Relaxed structures: ZrTiS4

The crystal structure of ZrTiS4 was changed from P4/nbm to P21212 or Pban. The composition was held, and the atoms and the lattice relaxed within each structure's symmetry.

ZrTiS4 (P21212), relaxed in PBE:
{"group": "P2_12_12", "cell": {"a": 5.641, "b": 6.235, "c": 7.216}, "sites": [["S", "4c", 0.2436, 0.3129, 0.1177], ["S", "4c", 0.2459, 0.8363, 0.3652], ["Ti", "2a", 0, 0, 0.1418], ["Zr", "2b", 0, 0.5, 0.3552]]}
